Crystal record: RbCr3P5O19 (Cm)

The starting structure is that of CsTi3P5O19 (Cm), with Ti replaced by Cr, and Cs replaced by Rb.

VASP relaxed the atoms and the lattice in PBE+U, with PBE PAW potentials (O, P, Cr_pv, Rb_sv), a 520 eV cutoff, Gaussian smearing of 0.05 eV, U = 3.7 eV on Cr d and 3×3×4 k-points along the computed cell's own vectors. r2SCAN was run once at that geometry, with no U, from the same starting spins. Its potential for Cr has the 3p shell in the core. The spins are collinear and spin–orbit coupling is left out, so no moment has an orbital part. An atom's moment is the part within a sphere round it, so the atoms' moments needn't add up to the cell's. In a test, such moments on V to Ni lay typically 0.2 to 0.4 μB from measured ordered moments. In a test, a search of spin orders like the one below ended with antiparallel spins for three in four known antiferromagnets, and with parallel ones for seven in eight ferromagnets.

Computing times, on virtual CPUs of a shared Intel Xeon server
Method | k-points | Work | Runs | Total CPU time
PBE+U (VASP) | 3×3×4 | 1 cell of 28 atoms, relaxed | 8 | 21 h
r2SCAN (VASP) | 3×3×4 | 1 cell of 28 atoms, fixed geometry | 1 | 96 min
A total includes any relaxation, mostly from another method's geometry, and further runs for band edges, spin states, other properties or references, whose cells and meshes can differ.

In a metal, r2SCAN tends to overstate moments. The PBE+U formation energy is against the pure elements, each relaxed by the same method but with no U on Cr. It includes the fitted corrections of Wang et al. (2021) that the Materials Project uses: −0.687 eV for each O and −1.999 eV for each Cr. In a test on known compounds, such values lay typically 0.05 eV per atom from measured enthalpies, and over 0.18 in one case of ten. It doesn't show whether the crystal is stable against other compounds.

Net spin moment of the 28-atom cell: PBE+U gives 6.00 μB, r2SCAN gives 6.00 μB
Formation energy: PBE+U gives −2.476 eV/atom
Volume: PBE+U gives 14.39 Å³ per atom

In PBE+U the state given has antiparallel spins that don't cancel, and no gap or one of under 0.1 eV. Its spins started with sizes of 4 μB on Cr. The crystal was first relaxed from a start with parallel spins, and two other patterns of signs were then tried at that geometry. The first state is the one given. The nearest other had antiparallel spins that don't cancel, with a net moment of 1.86 μB for this cell, and lay 36 meV per atom of Cr above it. An order that wasn't tried may lie lower. The relaxation kept the symmetry of the atoms and their starting spins. Any distortions of under 0.02 Å were then averaged out.

The crystal is monoclinic, Cm (No. 8), with a = 9.375 Å, b = 14.140 Å, c = 6.327 Å, β = 106.1°. These and the sites are of the conventional cell, and the computed one has 28 atoms.

Element | Site | Position | Spin moment in PBE+U (μB) | Spin moment in r2SCAN (μB)
O | 4b | 0.0790, 0.4085, 0.2624 | −0.07 | −0.04
O | 4b | 0.3721, 0.1398, 0.4834 | −0.02 | 0.00
O | 4b | 0.3552, 0.1107, 0.8584 | −0.02 | 0.00
O | 4b | 0.4291, 0.2555, 0.1445 | −0.08 | −0.04
O | 4b | 0.1637, 0.1665, 0.1147 | −0.04 | 0.00
O | 2a | 0.7804, 0, 0.1609 | −0.12 | −0.09
O | 4b | 0.1112, 0.4020, 0.7830 | −0.03 | −0.02
O | 2a | 0.7750, 0, 0.5455 | −0.10 | −0.08
O | 2a | 0.3238, 0, 0.1812 | −0.54 | −0.50
O | 4b | 0.4936, 0.2554, 0.7765 | 0.00 | 0.00
O | 4b | 0.4228, 0.4061, 0.9142 | −0.05 | −0.02
P | 4b | 0.0019, 0.1854, 0.9981 | 0.00 | 0.00
P | 2a | 0.6720, 0, 0.3075 | 0.01 | 0.02
P | 4b | 0.4594, 0.1448, 0.7238 | 0.00 | 0.00
Cr | 4b | 0.3693, 0.1243, 0.1733 | 2.39 | 2.18
Cr | 2a | 0.7605, 0, 0.8491 | 2.57 | 2.39
Rb | 2a | 0.0942, 0, 0.5443 | 0.00 | 0.00